Relaxed structures: Nb5Bi

In Nb5Bi, every Bi atom was replaced by P, As, Sb or Pb. Each began in the structure of Nb5Bi, and the atoms and the lattice relaxed within its symmetry.

Nb5Bi (Cmmm), relaxed in PBEsol (GPAW):
{"group": "Cmmm", "cell": {"a": 4.611, "b": 13.767, "c": 3.488}, "sites": [["Bi", "2c", 0, 0.5, 0.5], ["Nb", "2a", 0, 0, 0], ["Nb", "4i", 0, 0.3237, 0], ["Nb", "4j", 0, 0.1638, 0.5]]}

Nb5P (Cmmm), relaxed in PBEsol (GPAW):
{"group": "Cmmm", "cell": {"a": 4.387, "b": 13.333, "c": 3.367}, "sites": [["Nb", "2a", 0, 0, 0], ["Nb", "4i", 0, 0.339, 0], ["Nb", "4j", 0, 0.1611, 0.5], ["P", "2c", 0, 0.5, 0.5]]}

Nb5As (Cmmm), relaxed in PBEsol (GPAW):
{"group": "Cmmm", "cell": {"a": 4.416, "b": 13.511, "c": 3.401}, "sites": [["As", "2c", 0, 0.5, 0.5], ["Nb", "2a", 0, 0, 0], ["Nb", "4i", 0, 0.3342, 0], ["Nb", "4j", 0, 0.1619, 0.5]]}

Nb5Sb (Cmmm), held on the lattice of Nb5Bi, relaxed in r2SCAN (VASP):
{"group": "Cmmm", "cell": {"a": 4.643, "b": 13.855, "c": 3.542}, "sites": [["Nb", "2a", 0, 0, 0], ["Nb", "4i", 0, 0.3275, 0], ["Nb", "4j", 0, 0.1623, 0.5], ["Sb", "2c", 0, 0.5, 0.5]]}

Nb5Sb (Cmmm), held on the lattice of Nb5Bi, relaxed in PBEsol (GPAW):
{"group": "Cmmm", "cell": {"a": 4.611, "b": 13.768, "c": 3.488}, "sites": [["Nb", "2a", 0, 0, 0], ["Nb", "4i", 0, 0.3271, 0], ["Nb", "4j", 0, 0.1629, 0.5], ["Sb", "2c", 0, 0.5, 0.5]]}
